Relaxed structures: WCrO6

Sheets with different numbers of (001) layers were taken from layered WCrO6, stacked as in the bulk. Indices refer to the conventional cell of the ordered crystal (P4/n). Each sheet stands free in vacuum, and its atoms and in-plane lattice relaxed.

WCrO6 (P4/n), relaxed in rev-vdW-DF2 (VASP):
{"group": "P4/n", "origin": 2, "cell": {"a": 4.947, "c": 8.413}, "sites": [["Cr", "2c", 0.25, 0.25, 0.1948], ["O", "2c", 0.25, 0.25, 0.0051], ["O", "2c", 0.25, 0.25, 0.5047], ["O", "8g", 0.0574, 0.9261, 0.7594], ["W", "2c", 0.25, 0.25, 0.7103]]}

A sheet of WCrO6 (P4/n), 1 layer, relaxed in rev-vdW-DF2 (VASP):
16
Lattice="4.9326 0 0 0 4.9326 0 0 0 21.7236" pbc="T T F"
O 0 2.466 6.633
W 0 2.466 8.347
O 3.961 0.869 8.773
O 1.597 1.495 8.773
O 3.336 3.438 8.773
O 0.971 4.063 8.773
Cr 2.466 0 9.23
O 2.466 0 10.824
O 0 2.466 10.9
Cr 0 2.466 12.494
O 0.869 0.971 12.951
O 3.438 1.597 12.951
O 1.495 3.336 12.951
O 4.063 3.961 12.951
W 2.466 0 13.377
O 2.466 0 15.09

A sheet of WCrO6 (P4/n), 2 layers, relaxed in rev-vdW-DF2 (VASP) (doubtful):
32
Lattice="4.9372 0 0 0 4.9372 0 0 0 30.9269" pbc="T T F"
O 0 2.469 6.979
W 0 2.469 8.692
O 3.963 0.872 9.115
O 1.596 1.494 9.115
O 3.341 3.443 9.115
O 0.974 4.065 9.115
Cr 2.469 0 9.569
O 2.469 0 11.163
O 0 2.469 11.251
Cr 0 2.469 12.845
O 0.869 0.952 13.246
O 3.42 1.6 13.246
O 1.517 3.337 13.246
O 4.068 3.986 13.246
W 2.469 0 13.671
O 2.469 0 15.399
O 0 2.469 15.528
W 0 2.469 17.256
O 3.986 0.869 17.681
O 1.6 1.517 17.681
O 3.337 3.42 17.681
O 0.952 4.068 17.681
Cr 2.469 0 18.081
O 2.469 0 19.676
O 0 2.469 19.764
Cr 0 2.469 21.358
O 0.872 0.974 21.812
O 3.443 1.596 21.812
O 1.494 3.341 21.812
O 4.065 3.963 21.812
W 2.469 0 22.235
O 2.469 0 23.948
